Ag5AsBr2 (R-3m)

This crystal was derived from Ag5NI2 (R-3m; itself made from Li5NCl2 by substitution) by replacing I by Br, then replacing N by As.

The DFT code relaxed the cell in PBEsol, with the DFT code's soft PAW datasets, plane waves to 420 eV, Gaussian smearing of 0.1 eV. A copy was also relaxed with the machine-learned potential MACE-MPA-0.

Computing times, on virtual CPUs of a shared Intel Xeon (Granite Rapids) server
Method | k-points | One run
PBEsol | 10×10×10 | 4.1 min on 1 CPU
r2SCAN | 10×10×10 | 2 min on 2 CPUs
MACE-MPA-0 | n/a | under 1 s on 1 CPU
One run is the wall time to compute the 8-atom cell from scratch, at fixed geometry with those k-points, plus any analysis of its bands, orbitals and charges, which differs between methods.

A machine-learned potential finds that this structure, once disturbed, distorts and gains at least 70 meV per atom. The density of states is a broadened average over interpolated bands, and can be 20% or more from the value at the Fermi level itself. The formation energy's elemental references include the Br2 molecule.

The crystal is trigonal (R-3m). Its primitive cell in fractional coordinates:
a, b, c = 4.348, 4.348, 11.144 Å; α, β, γ = 101.25°, 101.25°, 60°
As 0 0 0
Ag 0.5 0.5 0.5
Ag 0.9219 0.9219 0.7658
Ag 0.0781 0.0781 0.2342
Ag 0.6902 0.6902 0.0705
Ag 0.3098 0.3098 0.9295
Br 0.2111 0.2111 0.6333
Br 0.7889 0.7889 0.3667

Property | Method and value
Formation energy (eV/atom) | PBEsol gives −0.002, MACE-MPA-0 gives −0.101
Volume per atom (Å³) | PBEsol gives 22.22, MACE-MPA-0 gives 23.93
Density of states at E_F (states/eV per atom) | PBEsol gives 0.21

It has no band gap in PBEsol.

At 0 K, MACE-MPA-0 finds almost no stiffness against one strain.